Relaxed structures from a DFT study of interstitial Ta in GeO2 (P42/mnm)

They can include metastable forms and reference structures, such as a clean host or a free molecule. Learned potentials proposed many of the starting structures, and made any amorphous part.

A periodic cell (Ge32O64Ta, charge +3), relaxed in r2SCAN:
97
Lattice="0 8.8233 -5.7402 8.8233 0 -5.7402 -8.8233 0 -5.7402" pbc="T T T"
O 1.042 7.907 -15.632
O 1.335 5.726 -14.297
O -1.294 7.437 -14.349
Ge 4.396 8.802 -14.335
O 0.874 3.644 -12.93
O -0.895 5.246 -12.905
Ge -2.173 6.614 -12.901
Ge 2.223 6.612 -12.891
O -3.513 7.998 -12.926
O 0.904 7.993 -12.897
O 5.305 7.985 -12.919
O 1.295 1.764 -11.476
O -1.299 2.987 -11.475
Ge -4.379 4.382 -11.475
Ge -0.023 4.434 -11.475
Ge 4.459 4.455 -11.475
O -3.091 5.796 -11.475
O 1.332 5.782 -11.475
O 5.732 5.777 -11.475
O -5.679 7.331 -11.476
O 3.106 7.443 -11.475
O -1.329 7.479 -11.475
Ta -7.093 8.765 -11.474
Ge 4.408 8.798 -11.475
Ge 2.223 6.612 -10.059
O 0.904 7.992 -10.053
Ge -2.267 2.257 -9.999
Ge 2.256 2.449 -9.989
O -3.517 3.58 -10.048
O 0.873 3.643 -10.02
O 5.33 3.594 -10.048
O -5.237 5.187 -10.034
O -0.895 5.246 -10.045
O 3.546 5.24 -10.032
Ge -6.557 6.4 -9.952
Ge -2.172 6.614 -10.049
Ge 6.585 6.578 -10.011
O -3.513 7.998 -10.024
O 5.305 7.985 -10.031
O -1.029 0.851 -9.857
O 1.342 1.403 -8.651
O 5.644 1.412 -8.659
O 1.337 5.726 -8.652
O -3.18 1.413 -8.551
O -5.671 3.051 -8.648
O -1.344 3.07 -8.598
O 3.152 3.052 -8.562
Ge -4.35 4.413 -8.58
Ge -0.033 4.421 -8.592
Ge 4.474 4.413 -8.631
Ge 8.791 4.42 -8.618
O -3.074 5.778 -8.632
O 5.75 5.778 -8.578
O -5.677 7.385 -8.596
O -1.294 7.437 -8.601
O 3.146 7.386 -8.614
Ge 4.396 8.802 -8.616
Ge 0.013 0.001 -8.548
Ge 2.267 6.401 -7.257
O 1.042 7.908 -7.318
O -0.873 0.85 -7.157
O 3.53 0.825 -7.173
Ge -2.185 2.226 -7.173
Ge 2.202 2.192 -7.159
Ge 6.556 2.256 -7.211
Ge -6.567 2.448 -7.221
O -3.493 3.594 -7.162
O 0.888 3.574 -7.178
O 5.307 3.579 -7.162
O -5.277 5.24 -7.178
O 3.587 5.186 -7.177
O -0.865 5.267 -7.158
Ge -2.239 6.578 -7.2
O -5.438 0.755 -7.06
Ge -4.214 0.019 -5.735
Ge 0.012 0.005 -5.734
Ge 8.132 0.167 -5.735
O 5.818 1.3 -5.735
O -3.073 1.413 -5.735
O 1.329 1.365 -5.735
O -1.315 3.047 -5.735
O 3.098 3.032 -5.735
O -5.648 3.108 -5.734
Ge 0.001 4.389 -5.734
O 1.36 5.752 -5.735
O -1.422 7.387 -5.735
O -5.439 0.755 -4.41
O -0.873 0.849 -4.314
O 3.531 0.825 -4.298
Ge -2.185 2.225 -4.297
Ge 2.202 2.191 -4.311
O 0.888 3.574 -4.291
O -0.865 5.267 -4.312
Ge 0.015 0.001 -2.922
O -1.344 3.069 -2.872
O 1.342 1.403 -2.82
O -1.029 0.85 -1.613

A periodic cell (Ge32O64Ta, charge +1), relaxed in r2SCAN:
97
Lattice="0 8.8233 -5.7402 8.8233 0 -5.7402 -8.8233 0 -5.7402" pbc="T T T"
O 1.093 7.967 -15.568
O -1.307 7.412 -14.354
O 1.311 5.784 -14.327
Ge -0.012 8.808 -14.258
O 0.926 3.813 -12.986
O -0.931 5.244 -12.917
Ge -2.192 6.596 -12.906
Ge 2.212 6.611 -12.892
O -3.494 7.974 -12.94
O 0.877 7.962 -12.864
O 5.327 7.984 -12.89
O -1.324 3.001 -11.487
Ge -0.028 4.432 -11.505
Ge 4.409 4.413 -11.478
O -3.094 5.785 -11.475
O 1.32 5.787 -11.461
O 5.705 5.766 -11.476
O -5.709 7.394 -11.471
O -1.311 7.439 -11.479
O 3.103 7.441 -11.469
Ge -4.136 8.774 -11.451
Ge 4.401 8.81 -11.466
O 7.419 7.386 -11.445
Ge -0.003 8.818 -11.449
O -3.517 3.603 -10.057
Ge -2.28 2.248 -10.002
Ge 2.073 2.315 -9.989
O 0.808 3.623 -10.049
O 5.298 3.574 -10.042
O -5.247 5.218 -10.047
O -0.9 5.225 -10.05
O 3.522 5.24 -10.035
Ge -6.565 6.47 -9.967
Ge -2.131 6.595 -10.032
Ge 2.21 6.619 -10.047
Ge 6.541 6.578 -10.011
O -3.401 7.935 -9.998
O 0.894 7.983 -10.039
O 5.286 7.995 -10.014
O -1.07 0.83 -9.852
O -5.657 3.073 -8.708
O 5.66 1.412 -8.641
O 3.066 3.019 -8.602
O -1.35 3.063 -8.592
Ge -4.35 4.437 -8.591
Ge -0.032 4.421 -8.587
Ge 4.395 4.387 -8.63
Ge 8.777 4.458 -8.643
O 1.318 5.746 -8.635
O -3.058 5.767 -8.611
O 5.711 5.76 -8.582
O -5.637 7.363 -8.568
O -1.247 7.402 -8.575
O 3.127 7.406 -8.609
Ge -4.377 8.77 -8.585
O -3.196 1.422 -8.549
O 1.194 1.399 -8.447
Ge -6.585 2.51 -7.295
O 3.536 0.813 -7.176
Ge -2.193 2.22 -7.164
Ge 2.193 2.182 -7.152
Ge 6.555 2.236 -7.198
O -3.508 3.585 -7.165
O 0.888 3.607 -7.168
O 5.271 3.571 -7.18
O -5.29 5.24 -7.187
O 3.529 5.216 -7.178
O -0.884 5.256 -7.151
Ge 2.204 6.508 -7.218
Ge -2.221 6.587 -7.179
O 1.035 7.995 -7.234
O -5.379 0.762 -7.052
O -0.951 0.792 -7.121
O -7.831 1.699 -6.369
O 3.096 3.039 -5.751
O -5.728 3.112 -5.773
Ge 4.429 4.41 -5.753
Ge 8.274 0.137 -5.71
O 5.755 1.346 -5.724
O -3.058 1.405 -5.723
O 1.307 1.367 -5.736
O -1.315 3.046 -5.727
Ge 0.001 4.408 -5.736
O 1.327 5.789 -5.718
Ta -6.974 0.212 -5.566
O -5.21 0.625 -4.366
Ge 2.193 2.2 -4.353
O -0.89 0.821 -4.283
O 3.529 0.834 -4.306
Ge -2.183 2.221 -4.283
O 0.888 3.611 -4.308
O -0.91 5.261 -4.322
O 1.351 1.422 -2.953
Ge 0.06 0.019 -2.865
O -1.322 3.054 -2.856
Ge 4.362 0.006 -2.849
O -1.113 0.758 -1.57

A periodic cell (Ge32O64Ta, charge +5), relaxed in r2SCAN:
97
Lattice="0 8.8233 -5.7402 8.8233 0 -5.7402 -8.8233 0 -5.7402" pbc="T T T"
O 1.043 8.097 -15.908
O -1.282 7.423 -14.376
O 1.25 5.822 -14.317
Ge -2.226 6.483 -12.987
O 0.822 3.663 -12.915
O -0.915 5.243 -12.925
Ge 2.214 6.644 -12.91
O -3.442 7.99 -12.912
O 0.897 8.044 -12.942
O 5.297 8.006 -12.916
O 1.253 1.448 -11.482
O -1.322 3.032 -11.481
O 3.031 3.061 -11.481
Ge -0.052 4.466 -11.48
Ge 4.373 4.48 -11.481
O -3.094 5.769 -11.481
O 5.695 5.814 -11.481
O 1.27 5.852 -11.481
O -5.631 7.165 -11.479
O -1.352 7.455 -11.481
O 3.071 7.486 -11.481
Ge -2.64 8.746 -11.48
Ge 8.617 8.809 -11.48
Ge -2.242 2.222 -10.052
O 5.254 3.629 -10.057
Ge 2.214 6.644 -10.052
Ge 6.586 6.618 -10.054
O -0.916 0.822 -10.021
Ge 2.117 2.442 -9.962
O -3.521 3.589 -10.029
O 0.823 3.663 -10.046
O -5.301 5.19 -10.042
O -0.915 5.243 -10.036
O 3.476 5.252 -10.039
Ge -6.646 6.424 -9.993
Ge -2.226 6.482 -9.974
O -3.441 7.99 -10.049
O 0.897 8.044 -10.02
O 5.297 8.005 -10.045
O -5.726 7.438 -8.662
Ge -0.026 0.023 -8.603
Ge 4.433 0.003 -8.596
O -3.104 1.401 -8.575
O 1.249 1.442 -8.598
O 5.719 1.401 -8.647
O -1.308 3.039 -8.629
O -5.743 3.086 -8.637
O 3.08 3.086 -8.584
Ge -4.423 4.423 -8.604
Ge -0.043 4.435 -8.582
Ge 4.401 4.423 -8.617
Ge 8.781 4.436 -8.64
O -3.135 5.787 -8.575
O 1.251 5.821 -8.645
O 5.689 5.787 -8.646
O -1.281 7.423 -8.586
O 3.097 7.438 -8.558
O -5.373 0.915 -7.254
Ge -6.707 2.445 -7.26
O 3.512 0.841 -7.192
Ge 2.218 2.232 -7.171
Ge 6.581 2.222 -7.169
Ge -2.224 2.371 -7.209
O -3.569 3.628 -7.165
O 0.887 3.615 -7.179
O 5.302 3.589 -7.192
O -0.927 5.241 -7.167
O 3.523 5.19 -7.179
O -5.348 5.252 -7.183
Ge 2.178 6.422 -7.228
Ge -2.238 6.618 -7.168
O -1.031 0.769 -7.072
O 1.045 8.098 -7.052
Ge 4.395 0.023 -5.741
Ta -6.101 0.104 -5.744
Ge 0.173 0.059 -5.741
O 1.317 1.442 -5.74
O 5.731 1.368 -5.74
O -3.183 1.566 -5.74
O 3.102 3.034 -5.741
O -1.315 3.065 -5.741
Ge -0.021 4.41 -5.741
Ge 4.425 4.371 -5.74
O 1.265 5.78 -5.74
O -1.33 7.411 -5.741
O -1.032 0.768 -4.41
O 3.511 0.84 -4.29
Ge 2.218 2.233 -4.31
Ge -2.225 2.372 -4.273
O 0.886 3.615 -4.302
O -0.927 5.241 -4.314
O -5.374 0.913 -4.23
Ge -0.026 0.023 -2.879
Ge 4.434 0.004 -2.886
O 1.249 1.442 -2.883
O -1.309 3.039 -2.853
O -0.916 0.821 -1.46

A periodic cell (Ge32O64Ta, charge +2, atomic moments summing to 0.9 μB), relaxed in r2SCAN:
97
Lattice="0 8.8233 -5.7402 8.8233 0 -5.7402 -8.8233 0 -5.7402" pbc="T T T"
O 1.046 7.883 -15.607
O 1.345 5.717 -14.293
O -1.301 7.435 -14.347
Ge 0.019 8.817 -14.298
Ge 4.391 8.808 -14.338
O 0.871 3.649 -12.933
O -0.899 5.248 -12.904
Ge -2.178 6.613 -12.901
Ge 2.224 6.613 -12.891
O -3.507 7.999 -12.929
O 0.904 7.987 -12.892
O 5.306 7.992 -12.92
O 1.32 1.777 -11.479
O -1.304 2.994 -11.476
Ge -4.386 4.383 -11.476
Ge -0.021 4.43 -11.475
Ge 4.462 4.456 -11.474
O -3.096 5.793 -11.475
O 1.333 5.779 -11.475
O 5.731 5.779 -11.475
O -5.642 7.295 -11.471
O 3.111 7.445 -11.475
O 7.394 7.398 -11.475
O -1.331 7.477 -11.476
Ta -7.097 8.746 -11.47
Ge 4.408 8.806 -11.475
Ge 2.223 6.614 -10.058
O 0.905 7.986 -10.06
Ge -2.267 2.255 -10.001
Ge 2.254 2.439 -10.001
O -3.516 3.581 -10.047
O 0.871 3.647 -10.018
O 5.336 3.595 -10.049
O -5.244 5.18 -10.029
O -0.898 5.248 -10.046
O 3.55 5.246 -10.035
Ge -2.177 6.613 -10.049
Ge 6.583 6.585 -10.012
O -3.506 8 -10.02
O 5.305 7.992 -10.03
O -1.044 0.849 -9.864
Ge -6.554 6.414 -9.95
O 5.64 1.416 -8.658
O 1.345 5.718 -8.654
Ge 0.019 8.817 -8.653
O -3.183 1.417 -8.552
O 1.335 1.408 -8.648
O -5.672 3.054 -8.646
O -1.343 3.071 -8.598
O 3.149 3.053 -8.567
Ge -4.354 4.41 -8.578
Ge -0.031 4.424 -8.593
Ge 4.467 4.412 -8.633
Ge 8.792 4.424 -8.618
O -3.078 5.775 -8.629
O 5.745 5.776 -8.582
O -5.664 7.382 -8.585
O -1.302 7.434 -8.603
O 3.158 7.383 -8.622
Ge 4.391 8.809 -8.612
Ge 2.267 6.421 -7.257
O 1.043 7.889 -7.344
O -0.874 0.845 -7.16
O 3.525 0.828 -7.173
Ge -2.184 2.223 -7.173
Ge 2.196 2.192 -7.163
Ge 6.556 2.255 -7.209
Ge -6.568 2.441 -7.212
O -3.487 3.595 -7.16
O 0.886 3.576 -7.178
O 5.305 3.582 -7.165
O -5.273 5.245 -7.175
O 3.577 5.182 -7.181
O -0.868 5.27 -7.159
Ge -2.24 6.585 -7.199
O -5.432 0.756 -7.069
Ge -4.224 0.008 -5.735
Ge 0.011 0.002 -5.735
Ge 8.187 0.164 -5.735
O 5.794 1.318 -5.735
O -3.072 1.406 -5.735
O 1.325 1.367 -5.736
O -1.312 3.048 -5.735
O 3.095 3.03 -5.736
O -5.634 3.123 -5.734
Ge 0.004 4.396 -5.735
O 1.361 5.753 -5.735
O -5.434 0.755 -4.401
O -0.876 0.845 -4.311
O 3.525 0.828 -4.298
Ge -2.184 2.222 -4.297
Ge 2.196 2.191 -4.308
O 0.886 3.576 -4.293
O -0.869 5.271 -4.312
O -1.343 3.071 -2.872
O 1.336 1.409 -2.823
O -1.045 0.85 -1.605

A periodic cell (Ge32O64Ta, charge +4, atomic moments summing to 0.8 μB), relaxed in r2SCAN:
97
Lattice="0 8.8233 -5.7402 8.8233 0 -5.7402 -8.8233 0 -5.7402" pbc="T T T"
O 0.968 7.912 -15.67
O -1.304 7.452 -14.357
O 1.332 5.738 -14.302
Ge 0.021 8.821 -14.274
Ge 4.405 8.8 -14.33
O 0.866 3.632 -12.931
O -0.888 5.254 -12.908
Ge -2.172 6.619 -12.903
Ge 2.218 6.604 -12.893
O -3.523 7.999 -12.929
O 0.904 7.984 -12.893
O 5.319 7.966 -12.914
O 1.228 1.721 -11.477
O -1.311 3.015 -11.475
Ge -4.379 4.396 -11.475
Ge -0.015 4.448 -11.475
Ge 4.444 4.441 -11.475
O -3.087 5.797 -11.475
O 1.336 5.775 -11.475
O 5.736 5.768 -11.475
O -5.692 7.367 -11.475
O 3.099 7.43 -11.475
O -1.335 7.486 -11.475
Ge 4.397 8.746 -11.475
Ta -7.153 8.751 -11.475
O -3.532 3.557 -10.059
O 5.316 3.582 -10.053
Ge 2.218 6.604 -10.057
O 0.904 7.984 -10.058
Ge -2.236 2.307 -9.966
Ge 2.239 2.429 -9.979
O 0.865 3.631 -10.019
O -5.229 5.196 -10.031
O 3.545 5.239 -10.032
O -0.888 5.254 -10.042
Ge -6.553 6.396 -9.953
Ge 6.593 6.547 -10.005
Ge -2.172 6.619 -10.047
O -3.523 7.999 -10.021
O 5.318 7.966 -10.035
O -0.925 0.928 -9.845
Ge 0.022 8.821 -8.676
O -3.149 1.402 -8.56
O 1.369 1.381 -8.629
O 5.675 1.402 -8.65
O -5.667 3.044 -8.645
O 3.156 3.044 -8.566
O -1.347 3.1 -8.572
Ge -4.356 4.405 -8.579
Ge -0.021 4.428 -8.59
Ge 4.468 4.405 -8.631
Ge 8.802 4.428 -8.62
O 1.333 5.738 -8.648
O -3.069 5.763 -8.636
O 5.753 5.763 -8.574
O -5.706 7.409 -8.602
O 3.117 7.409 -8.607
O -1.304 7.453 -8.594
Ge 4.405 8.8 -8.62
Ge 2.27 6.396 -7.257
O 0.968 7.913 -7.28
O 3.578 0.838 -7.154
O -0.867 0.855 -7.153
Ge -2.183 2.223 -7.162
Ge 2.216 2.196 -7.153
Ge 6.587 2.307 -7.243
Ge -6.583 2.429 -7.232
O -3.508 3.582 -7.158
O 0.901 3.579 -7.178
O 5.291 3.557 -7.152
O -5.279 5.239 -7.179
O 3.595 5.196 -7.179
O -0.85 5.268 -7.154
Ge -2.23 6.547 -7.205
O -5.462 0.75 -7.048
Ge -4.222 0.018 -5.735
Ge 0.013 0.009 -5.735
Ge 7.796 0.25 -5.735
O 5.992 1.189 -5.735
O -3.079 1.409 -5.735
O 1.347 1.358 -5.735
O -1.312 3.048 -5.735
O 3.103 3.041 -5.735
O -5.687 3.088 -5.735
Ge 0.011 4.38 -5.735
O 1.37 5.763 -5.735
O -1.367 7.365 -5.735
O -5.463 0.749 -4.423
O 3.578 0.838 -4.316
O -0.867 0.854 -4.317
Ge -2.183 2.223 -4.308
Ge 2.216 2.197 -4.317
O 0.9 3.579 -4.292
O -0.851 5.268 -4.316
O -1.348 3.099 -2.898
O 1.368 1.382 -2.842
O -0.926 0.927 -1.624

A periodic cell (Ge32O64Ta, charge +2, atomic moments summing to 0.9 μB), relaxed in r2SCAN:
97
Lattice="0 8.8233 -5.7402 8.8233 0 -5.7402 -8.8233 0 -5.7402" pbc="T T T"
O 0.871 7.925 -15.805
Ge -0.071 8.697 -14.434
O 1.332 5.784 -14.346
O -1.377 7.443 -14.336
O 0.914 3.576 -12.908
O -0.863 5.245 -12.908
Ge -2.221 6.579 -12.908
Ge 2.176 6.584 -12.908
O 5.36 7.762 -12.911
O 0.787 7.938 -12.906
O -3.529 7.969 -12.91
O 1.328 1.363 -11.486
Ge 0.075 4.435 -11.471
O -3.068 5.775 -11.46
O 1.334 5.782 -11.468
O -5.715 7.436 -11.467
O -1.376 7.443 -11.481
O 3.033 7.407 -11.479
Ge 4.416 8.594 -11.496
O -1.2 3.072 -11.422
Ge -4.397 4.493 -11.427
Ge -0.072 8.699 -11.381
O -1.003 0.733 -10.11
Ge 2.25 2.19 -10.064
O -0.844 5.267 -10.059
O 3.537 5.252 -10.058
Ge -6.618 6.59 -10.06
Ge 6.633 6.593 -10.066
Ge -2.182 2.22 -10.037
O -3.494 3.581 -10.031
O 0.977 3.633 -10.023
O 5.33 3.58 -10.045
O -5.283 5.257 -10.016
Ge -2.19 6.593 -10.01
Ge 2.206 6.59 -10.015
O 0.875 7.928 -10.013
O -3.51 7.959 -10.033
O 5.314 7.961 -10.043
O 1.025 1.411 -8.895
Ge -4.408 0.005 -8.602
O -3.034 1.349 -8.6
O -5.714 3.037 -8.59
O -1.287 3.043 -8.603
O 3.241 2.963 -8.631
Ge -8.75 4.437 -8.603
Ge -4.402 4.396 -8.595
Ge 0.012 4.451 -8.642
Ge 4.428 4.489 -8.648
O -3.036 5.702 -8.619
O 1.352 5.765 -8.582
O 5.756 5.774 -8.616
O -5.795 7.413 -8.597
O -1.278 7.398 -8.593
O 3.108 7.438 -8.611
Ge -4.411 8.6 -8.585
Ge 0.03 8.789 -8.593
O 5.796 1.525 -8.48
O -5.266 0.837 -7.168
O -0.701 0.96 -7.17
Ge 1.079 1.882 -7.166
Ta 4.149 1.905 -7.161
Ge -6.602 2.186 -7.168
Ge -2.239 2.252 -7.168
Ge 6.957 2.28 -7.168
O -3.529 3.563 -7.167
O 0.903 3.621 -7.168
O 5.342 3.624 -7.167
O -0.84 5.21 -7.166
O 3.552 5.242 -7.169
O -5.273 5.251 -7.168
Ge -2.137 6.523 -7.167
Ge 2.236 6.624 -7.169
O 0.91 7.964 -7.167
O 2.547 0.921 -7.147
O 5.8 1.525 -5.852
O 1.354 5.764 -5.754
Ge -4.406 0.001 -5.737
O -3.033 1.348 -5.737
O -5.715 3.037 -5.745
O -1.288 3.042 -5.732
O 3.235 2.973 -5.702
Ge -4.403 4.397 -5.74
Ge 0.012 4.452 -5.691
O -3.04 5.704 -5.716
O -1.282 7.403 -5.742
Ge 0.029 8.792 -5.743
O 1.003 1.428 -5.433
O -5.291 0.804 -4.323
O 3.53 0.806 -4.279
Ge -2.182 2.218 -4.297
Ge 2.248 2.192 -4.271
O 0.978 3.639 -4.309
O -0.845 5.269 -4.276
O -1.01 0.727 -4.222
O -1.2 3.072 -2.914
O 1.327 1.363 -2.848
O -0.827 0.799 -1.428

A periodic cell (Ge32O64Ta, charge +1), relaxed in r2SCAN:
97
Lattice="0 8.8233 -5.7402 8.8233 0 -5.7402 -8.8233 0 -5.7402" pbc="T T T"
O 0.941 7.998 -15.739
Ge 0.02 4.392 -14.313
O -1.335 7.508 -14.319
O 3.069 7.492 -14.325
O 0.831 3.523 -12.895
O -0.807 5.311 -12.91
Ge -2.219 6.612 -12.897
Ge 2.151 6.613 -12.935
O -3.577 7.954 -12.938
O 0.853 7.953 -12.911
O 5.056 8.16 -12.783
O -1.351 3.112 -11.48
O 2.936 3.067 -11.478
Ge -4.403 4.418 -11.479
Ge -0.007 4.423 -11.479
O -3.047 5.738 -11.477
O 1.395 5.718 -11.478
Ta 4.93 6.602 -11.498
O -5.754 7.494 -11.481
O -1.369 7.496 -11.474
O 3.016 7.526 -11.487
Ge -4.408 8.803 -11.482
O 5.049 8.15 -10.194
O -3.592 3.502 -10.053
O 0.828 3.522 -10.063
O 3.73 5.375 -10.121
O 0.86 7.957 -10.051
O -0.804 0.904 -10.048
Ge -2.165 2.234 -10.035
Ge 2.17 2.19 -10.006
O -5.243 5.3 -10.043
O -0.811 5.309 -10.046
Ge -6.593 6.622 -10.044
Ge -2.226 6.607 -10.049
Ge 2.159 6.616 -10.029
Ge 6.855 6.582 -10.016
O -3.579 7.955 -10.023
O 5.143 3.251 -9.89
O -2.977 1.236 -8.661
O -2.995 5.68 -8.668
Ge -4.437 0.037 -8.609
Ge 0.02 0.013 -8.617
Ge 4.382 0.04 -8.618
O 1.331 1.366 -8.591
O -1.36 3.09 -8.595
O 7.47 3.086 -8.621
O -5.86 3.192 -8.586
O 2.97 3.19 -8.638
Ge -4.378 4.428 -8.622
Ge 0.02 4.395 -8.646
Ge 4.444 4.428 -8.596
O -7.434 5.719 -8.608
O 1.397 5.718 -8.617
O -1.327 7.513 -8.644
O 3.072 7.493 -8.637
O 5.836 5.672 -8.533
O 3.49 1.056 -7.25
O -3.709 3.219 -7.34
O -5.266 0.888 -7.176
O -0.829 0.851 -7.176
Ge -2.174 2.134 -7.199
Ge -6.649 2.192 -7.214
Ge 6.658 2.233 -7.186
Ge 2.149 2.303 -7.182
O 0.82 3.545 -7.182
O 5.231 3.502 -7.166
O -0.74 5.255 -7.192
O 3.581 5.3 -7.176
Ge -1.932 6.613 -7.184
Ge 2.23 6.621 -7.178
O 0.937 7.993 -7.22
O -5.116 5.37 -7.099
O -2.94 4.911 -5.791
Ge -8.727 0.047 -5.738
Ge 0.015 0 -5.74
Ge 4.276 0.468 -5.743
O -7.433 1.345 -5.741
O -3.052 1.31 -5.739
O 1.352 1.36 -5.742
O 5.811 1.421 -5.74
O -1.331 3.006 -5.742
O 3.018 3.137 -5.741
Ge -4.325 3.862 -5.742
Ge 0.017 4.381 -5.739
O 1.375 5.75 -5.739
O -1.052 7.505 -5.727
O -5.266 0.892 -4.309
O -0.824 0.854 -4.305
Ge -2.169 2.136 -4.282
Ge 2.15 2.302 -4.3
O 0.819 3.542 -4.299
O -0.753 5.244 -4.287
O 3.492 1.054 -4.233
Ge 0.026 0.018 -2.864
O 1.334 1.367 -2.888
O -2.984 1.246 -2.826
O -0.808 0.899 -1.432
